Relaxed structures: Fe4Ni2AlGa

In Fe4Ni2AlGa, every Al atom was replaced by Ge, Cd or In. Each began in the structure of Fe4Ni2AlGa, and the atoms and the lattice relaxed within its symmetry.

Fe4Ni2AlGa (P-4m2), spin-polarized, relaxed in r2SCAN (VASP):
{"group": "P-4m2", "cell": {"a": 4.037, "c": 5.722}, "sites": [["Al", "1b", 0.5, 0.5, 0], ["Fe", "1a", 0, 0, 0], ["Fe", "1c", 0.5, 0.5, 0.5], ["Fe", "2g", 0, 0.5, 0.2504], ["Ga", "1d", 0, 0, 0.5], ["Ni", "2g", 0, 0.5, 0.7512]]}

Fe4Ni2AlGa (P-4m2), spin-polarized, relaxed in PBEsol (VASP):
{"group": "P-4m2", "cell": {"a": 4.007, "c": 5.66}, "sites": [["Al", "1b", 0.5, 0.5, 0], ["Fe", "1a", 0, 0, 0], ["Fe", "1c", 0.5, 0.5, 0.5], ["Fe", "2g", 0, 0.5, 0.2501], ["Ga", "1d", 0, 0, 0.5], ["Ni", "2g", 0, 0.5, 0.7506]]}

Fe4Ni2GaGe (P-4m2), spin-polarized, relaxed in PBEsol (VASP):
{"group": "P-4m2", "cell": {"a": 4.012, "c": 5.67}, "sites": [["Fe", "1a", 0, 0, 0], ["Fe", "1c", 0.5, 0.5, 0.5], ["Fe", "2g", 0, 0.5, 0.2464], ["Ga", "1d", 0, 0, 0.5], ["Ge", "1b", 0.5, 0.5, 0], ["Ni", "2g", 0, 0.5, 0.75]]}

Fe4Ni2CdGa (P-4m2), spin-polarized, relaxed in PBEsol (VASP):
{"group": "P-4m2", "cell": {"a": 4.034, "c": 5.951}, "sites": [["Cd", "1b", 0.5, 0.5, 0], ["Fe", "1a", 0, 0, 0], ["Fe", "1c", 0.5, 0.5, 0.5], ["Fe", "2g", 0, 0.5, 0.266], ["Ga", "1d", 0, 0, 0.5], ["Ni", "2g", 0, 0.5, 0.7327]]}

Fe4Ni2InGa (P-4m2), held on the lattice of Fe4Ni2AlGa, spin-polarized, relaxed in r2SCAN (VASP):
{"group": "P-4m2", "cell": {"a": 4.037, "c": 5.721}, "sites": [["Fe", "1a", 0, 0, 0], ["Fe", "1c", 0.5, 0.5, 0.5], ["Fe", "2g", 0, 0.5, 0.2643], ["Ga", "1d", 0, 0, 0.5], ["In", "1b", 0.5, 0.5, 0], ["Ni", "2g", 0, 0.5, 0.7358]]}

Fe4Ni2InGa (P-4m2), held on the lattice of Fe4Ni2AlGa, spin-polarized, relaxed in PBEsol (VASP):
{"group": "P-4m2", "cell": {"a": 4.007, "c": 5.659}, "sites": [["Fe", "1a", 0, 0, 0], ["Fe", "1c", 0.5, 0.5, 0.5], ["Fe", "2g", 0, 0.5, 0.2652], ["Ga", "1d", 0, 0, 0.5], ["In", "1b", 0.5, 0.5, 0], ["Ni", "2g", 0, 0.5, 0.7355]]}
